Relaxed structures: CdHg5S6

Biaxial strain was applied to CdHg5S6 in the (001) plane. Positive strain is tensile. Indices refer to the conventional cell of the ordered crystal (Pm). On the cubic axes of the simpler crystal in which Cd and Hg aren't told apart, (001) is of the type {111}. The atoms and the rest of the lattice relaxed, so that the only stress is the imposed one.

CdHg5S6 (Pm), -0.75% biaxial strain in the (001) plane, relaxed in PBE:
{"group": "Pm", "cell": {"a": 7.266, "b": 4.201, "c": 10.423, "beta": 90.04}, "sites": [["Cd", "1b", 0.834, 0.5, 0.6666], ["Hg", "1a", 0.3335, 0, 0.6654], ["Hg", "1a", 0.6674, 0, 0.3333], ["Hg", "1a", 0.9996, 0, 0.9974], ["Hg", "1b", 0.1655, 0.5, 0.3317], ["Hg", "1b", 0.5003, 0.5, 0.9988], ["S", "1a", 0.3329, 0, 0.4174], ["S", "1a", 0.6669, 0, 0.0854], ["S", "1a", 0.998, 0, 0.7493], ["S", "1b", 0.1663, 0.5, 0.0839], ["S", "1b", 0.5023, 0.5, 0.7507], ["S", "1b", 0.8334, 0.5, 0.4202]]}

CdHg5S6 (Pm), -1.5% biaxial strain in the (001) plane, relaxed in PBE:
{"group": "Pm", "cell": {"a": 7.211, "b": 4.169, "c": 10.491, "beta": 90.04}, "sites": [["Cd", "1b", 0.8339, 0.5, 0.666], ["Hg", "1a", 0.3337, 0, 0.6638], ["Hg", "1a", 0.6677, 0, 0.3319], ["Hg", "1a", 0.9996, 0, 0.9961], ["Hg", "1b", 0.1652, 0.5, 0.3305], ["Hg", "1b", 0.5003, 0.5, 0.9976], ["S", "1a", 0.3329, 0, 0.4184], ["S", "1a", 0.6669, 0, 0.0865], ["S", "1a", 0.9982, 0, 0.7505], ["S", "1b", 0.1662, 0.5, 0.0851], ["S", "1b", 0.5021, 0.5, 0.752], ["S", "1b", 0.8333, 0.5, 0.4216]]}

CdHg5S6 (Pm), -2.25% biaxial strain in the (001) plane, relaxed in PBE:
{"group": "Pm", "cell": {"a": 7.157, "b": 4.137, "c": 10.559, "beta": 90.04}, "sites": [["Cd", "1b", 0.8338, 0.5, 0.6654], ["Hg", "1a", 0.3339, 0, 0.6622], ["Hg", "1a", 0.6681, 0, 0.3305], ["Hg", "1a", 0.9997, 0, 0.9948], ["Hg", "1b", 0.1648, 0.5, 0.3293], ["Hg", "1b", 0.5002, 0.5, 0.9964], ["S", "1a", 0.333, 0, 0.4195], ["S", "1a", 0.667, 0, 0.0877], ["S", "1a", 0.9984, 0, 0.7517], ["S", "1b", 0.1662, 0.5, 0.0864], ["S", "1b", 0.5019, 0.5, 0.7532], ["S", "1b", 0.8332, 0.5, 0.423]]}

CdHg5S6 (Pm), -2.25% biaxial strain in the (001) plane, other dimensions held, relaxed in PBE:
{"group": "Pm", "cell": {"a": 7.157, "b": 4.137, "c": 10.357, "beta": 90.04}, "sites": [["Cd", "1b", 0.8339, 0.5, 0.6663], ["Hg", "1a", 0.3338, 0, 0.6641], ["Hg", "1a", 0.6678, 0, 0.3323], ["Hg", "1a", 0.9996, 0, 0.9962], ["Hg", "1b", 0.165, 0.5, 0.3308], ["Hg", "1b", 0.5003, 0.5, 0.998], ["S", "1a", 0.3329, 0, 0.418], ["S", "1a", 0.667, 0, 0.0863], ["S", "1a", 0.9983, 0, 0.75], ["S", "1b", 0.1662, 0.5, 0.0848], ["S", "1b", 0.5021, 0.5, 0.7517], ["S", "1b", 0.8332, 0.5, 0.4215]]}
